Relaxed structures: PbSnSe2

In PbSnSe2, one Sn atom in 7 was replaced by Ga or Sb. All runs used one cell of 28 atoms, in which the atoms and the lattice relaxed.

PbSnSe2 (R-3m), relaxed in PBE (VASP):
{"group": "R-3m", "cell": {"a": 4.31, "c": 21.549}, "sites": [["Pb", "3a", 0, 0, 0], ["Se", "6c", 0, 0, 0.2473], ["Sn", "3b", 0, 0, 0.5]]}

Ga substituting for Sn in PbSnSe2 (R-3m), 1 in 7, relaxed in PBE (VASP):
{"group": "R-3", "cell": {"a": 11.445, "c": 21.257}, "sites": [["Ga", "3b", 0, 0, 0.5], ["Pb", "3a", 0, 0, 0], ["Pb", "18f", 0.0433, 0.2374, 0.6676], ["Se", "6c", 0, 0, 0.2469], ["Se", "18f", 0.0466, 0.2378, 0.9143], ["Se", "18f", 0.0492, 0.2407, 0.4193], ["Sn", "18f", 0.0518, 0.2415, 0.1667]]}

Sb substituting for Sn in PbSnSe2 (R-3m), 1 in 7, relaxed in PBE (VASP):
{"group": "R-3", "cell": {"a": 11.488, "c": 21.392}, "sites": [["Pb", "3a", 0, 0, 0], ["Pb", "18f", 0.0484, 0.2383, 0.6662], ["Sb", "3b", 0, 0, 0.5], ["Se", "6c", 0, 0, 0.248], ["Se", "18f", 0.042, 0.227, 0.4209], ["Se", "18f", 0.0499, 0.239, 0.9139], ["Sn", "18f", 0.0453, 0.2359, 0.1666]]}
